Relaxed structures: WGeSi

Films of WGeSi with (100) faces were cut to different thicknesses. Each has the bulk's composition, and bare surfaces. Indices refer to the conventional cell of the ordered crystal (C2/m). On the tetragonal axes of the simpler crystal in which Si and Ge aren't told apart, (100) is of the type {001}. The in-plane lattice was held at the bulk's, and all atoms relaxed.

WGeSi (C2/m), relaxed in PBE (CP2K):
{"group": "C2/m", "cell": {"a": 8.725, "b": 3.292, "c": 6.592, "beta": 112.17}, "sites": [["Ge", "4i", 0.1652, 0.5, 0.3287], ["Si", "4i", 0.1626, 0.5, 0.8361], ["W", "2a", 0, 0, 0], ["W", "2c", 0, 0, 0.5]]}

The (100) surface of WGeSi (C2/m), 4.0 Å film, relaxed in PBEsol (GPAW):
6
Lattice="3.257 0 0 0 6.521 0 0 0 15.6444" pbc="T T F"
Ge 0 3.263 6.272
Si 0 0.003 6.796
W 1.628 1.633 7.822
W 1.628 4.894 7.822
Si 0 3.263 8.849
Ge 0 0.003 9.372

The (100) surface of WGeSi (C2/m), 8.0 Å film, relaxed in PBEsol (GPAW):
12
Lattice="3.257 0 0 0 6.521 0 0 0 19.6453" pbc="T T F"
Ge 0 3.266 6.382
Si 0 0.01 6.655
W 1.628 1.655 7.853
W 1.628 4.877 7.874
Si 0 3.308 9.109
Ge 0 6.482 9.182
Ge 1.628 1.678 10.463
Si 1.628 4.852 10.537
W 0 3.283 11.771
W 0 6.505 11.792
Si 1.628 1.629 12.99
Ge 1.628 4.894 13.263

The (100) surface of WGeSi (C2/m), 12.0 Å film, relaxed in PBEsol (GPAW):
18
Lattice="3.257 0 0 0 6.521 0 0 0 23.6462" pbc="T T F"
Ge 0 3.263 6.363
Si 0 0.004 6.634
W 1.628 1.65 7.831
W 1.628 4.876 7.86
Si 0 3.287 9.074
Ge 0 6.496 9.162
Ge 1.628 1.674 10.488
Si 1.628 4.848 10.494
W 0 0.006 11.823
W 0 3.266 11.823
Si 1.628 1.685 13.152
Ge 1.628 4.858 13.159
Ge 0 0.037 14.484
Si 0 3.246 14.572
W 1.628 1.657 15.786
W 1.628 4.882 15.815
Si 0 0.008 17.012
Ge 0 3.27 17.283

The (100) surface of WGeSi (C2/m), 16.0 Å film, relaxed in PBEsol (GPAW):
24
Lattice="3.257 0 0 0 6.521 0 0 0 27.6471" pbc="T T F"
Ge 0 3.262 6.349
Si 0 0.004 6.635
W 1.628 1.653 7.835
W 1.628 4.873 7.865
Si 0 3.286 9.068
Ge 0 6.495 9.16
Ge 1.628 1.674 10.48
Si 1.628 4.847 10.488
W 0 0.006 11.817
W 0 3.265 11.82
Si 1.628 1.661 13.124
Ge 1.628 4.875 13.139
Ge 0 0.03 14.508
Si 0 3.244 14.523
W 1.628 1.641 15.827
W 1.628 4.899 15.83
Si 0 0.058 17.159
Ge 0 3.232 17.168
Ge 1.628 4.931 18.488
Si 1.628 1.619 18.579
W 0 0.032 19.782
W 0 3.252 19.812
Si 1.628 4.901 21.012
Ge 1.628 1.643 21.298

The (100) surface of WGeSi (C2/m), 16.0 Å film, relaxed in PBE (CP2K):
24
Lattice="3.2922 0 0 0 6.5919 0 0 0 27.6471" pbc="T T F"
Ge 0 3.3 6.207
Si 0 0.009 6.586
W 1.646 1.681 7.779
W 1.646 4.925 7.814
Si 0 3.328 8.999
Ge 0 6.563 9.12
Ge 1.646 1.702 10.448
Si 1.646 4.888 10.458
W 0 0.007 11.797
W 0 3.301 11.806
Si 1.646 1.685 13.114
Ge 1.646 4.926 13.131
Ge 0 0.033 14.516
Si 0 3.273 14.533
W 1.646 1.658 15.841
W 1.646 4.951 15.85
Si 0 0.071 17.189
Ge 0 3.257 17.199
Ge 1.646 4.988 18.527
Si 1.646 1.63 18.649
W 0 0.034 19.833
W 0 3.278 19.868
Si 1.646 4.949 21.062
Ge 1.646 1.658 21.44
